Relaxed structures: Hf3ZrS8

Sheets with different numbers of layers were taken from layered Hf3ZrS8, stacked as in the bulk. Each sheet stands free in vacuum, and its atoms and in-plane lattice relaxed.

Hf3ZrS8 (P2/m), relaxed in PBE+D3(BJ) (GPAW):
{"group": "P2/m", "cell": {"a": 8.494, "b": 3.613, "c": 8.498, "beta": 94.85}, "sites": [["Hf", "1e", 0.5, 0.5, 0], ["Hf", "2m", 0.2502, 0, 0.2494], ["S", "2m", 0.2117, 0, 0.5424], ["S", "2m", 0.2902, 0, 0.9562], ["S", "2n", 0.0408, 0.5, 0.2053], ["S", "2n", 0.4602, 0.5, 0.2931], ["Zr", "1f", 0, 0.5, 0.5]]}

A sheet of Hf3ZrS8 (P2/m), 1 layer, relaxed in PBE+D3(BJ) (GPAW):
12
Lattice="3.628 0 0 0 12.5496 0 0 0 15.923" pbc="T T F"
S 1.814 1.033 6.5
S 0 4.2 6.504
S 1.814 7.321 6.509
S 0 10.452 6.504
Zr 1.814 3.138 7.962
Hf 0 6.281 7.967
Hf 1.814 9.412 7.962
Hf 0 12.544 7.956
S 0 2.075 9.419
S 1.814 5.242 9.423
S 0 8.373 9.419
S 1.814 11.504 9.414

A sheet of Hf3ZrS8 (P2/m), 2 layers, relaxed in PBE+D3(BJ) (GPAW):
24
Lattice="3.6222 0 0 0 12.5291 0 0 0 21.6686" pbc="T T F"
S 1.811 1.031 6.484
S 0 4.19 6.486
S 1.811 7.31 6.488
S 0 10.435 6.485
Hf 0 6.27 7.947
Hf 1.811 9.397 7.945
Hf 0 12.523 7.94
Zr 1.811 3.132 7.95
S 0 2.071 9.405
S 1.811 5.235 9.404
S 0 8.358 9.401
S 1.811 11.483 9.398
S 1.811 1.047 12.271
S 0 4.172 12.268
S 1.811 7.294 12.264
S 0 10.459 12.264
Hf 0 0.007 13.728
Hf 1.811 3.133 13.724
Hf 0 6.26 13.722
Zr 1.811 9.397 13.718
S 0 2.095 15.183
S 1.811 5.22 15.18
S 0 8.339 15.182
S 1.811 11.499 15.185
